Relaxed structures: ScVB4

One point defect at a time was put into ScVB4: B vacancy (site 1 of 2); B vacancy (site 2 of 2). The perfect cell has 24 atoms. Its lattice was held, and the atoms relaxed.

A neutral B vacancy (site 1 of 2) in ScVB4 (Pmmm), 24-atom cell, relaxed in PBE (VASP):
{"group": "Fmm2", "cell": {"a": 6.553, "b": 12.206, "c": 10.588}, "sites": [["B", "4a", 0, 0, 0.0453], ["B", "4a", 0, 0, 0.2062], ["B", "4a", 0, 0, 0.7008], ["B", "8c", 0, 0.1233, 0.7848], ["B", "8c", 0, 0.1238, 0.9638], ["B", "8c", 0, 0.1247, 0.2891], ["B", "8c", 0, 0.1303, 0.4621], ["B", "8c", 0, 0.249, 0.0443], ["B", "8c", 0, 0.2497, 0.2053], ["Sc", "8b", 0.25, 0.25, 0.3755], ["Sc", "8d", 0.2489, 0, 0.3769], ["V", "16e", 0.2489, 0.1273, 0.625]]}

A neutral B vacancy (site 2 of 2) in ScVB4 (Pmmm), 24-atom cell, relaxed in PBE (VASP):
{"group": "Fmm2", "cell": {"a": 6.553, "b": 12.206, "c": 10.588}, "sites": [["B", "4a", 0, 0, 0.0873], ["B", "4a", 0, 0, 0.3956], ["B", "4a", 0, 0, 0.913], ["B", "8c", 0, 0.1246, 0.833], ["B", "8c", 0, 0.1252, 0.1678], ["B", "8c", 0, 0.1269, 0.3287], ["B", "8c", 0, 0.1309, 0.6748], ["B", "8c", 0, 0.2491, 0.9144], ["B", "8c", 0, 0.2499, 0.087], ["Sc", "16e", 0.244, 0.1229, 0.5003], ["V", "8b", 0.25, 0.25, 0.2518], ["V", "8d", 0.2485, 0, 0.7503]]}
